Relaxed structures: TaMoS2Se2

In TaMoS2Se2, one S atom in 8 was replaced by P or As. All runs used one cell of 24 atoms, in which the atoms and the lattice relaxed.

P substituting for S in TaMoS2Se2 (P-6m2), 1 in 8, relaxed in PBE+D3(BJ) (VASP):
{"group": "P3m1", "cell": {"a": 6.585, "c": 12.203}, "sites": [["Mo", "1c", "2/3", "1/3", 0.5015], ["Mo", "3d", 0.1671, 0.3342, 0.5004], ["P", "1a", 0, 0, 0.626], ["S", "1a", 0, 0, 0.3776], ["S", "3d", 0.001, 0.5005, 0.6245], ["S", "3d", 0.5015, 0.0031, 0.3768], ["Se", "1c", "2/3", "1/3", 0.1398], ["Se", "1c", "2/3", "1/3", 0.8579], ["Se", "3d", 0.1652, 0.3305, 0.857], ["Se", "3d", 0.1669, 0.3339, 0.1415], ["Ta", "1a", 0, 0, 0.0006], ["Ta", "3d", 0.002, 0.501, 0.9987]]}

As substituting for S in TaMoS2Se2 (P-6m2), 1 in 8, relaxed in PBE+D3(BJ) (VASP):
{"group": "P3m1", "cell": {"a": 6.596, "c": 12.235}, "sites": [["As", "1a", 0, 0, 0.6363], ["Mo", "1c", "2/3", "1/3", 0.4997], ["Mo", "3d", 0.1688, 0.3377, 0.4984], ["S", "1a", 0, 0, 0.3791], ["S", "3d", 0.0013, 0.5006, 0.6224], ["S", "3d", 0.5016, 0.0031, 0.3753], ["Se", "1c", "2/3", "1/3", 0.1401], ["Se", "1c", "2/3", "1/3", 0.8585], ["Se", "3d", 0.1654, 0.3307, 0.8582], ["Se", "3d", 0.1669, 0.3339, 0.1415], ["Ta", "1a", 0, 0, 0.001], ["Ta", "3d", 0.0012, 0.5006, 0.9992]]}
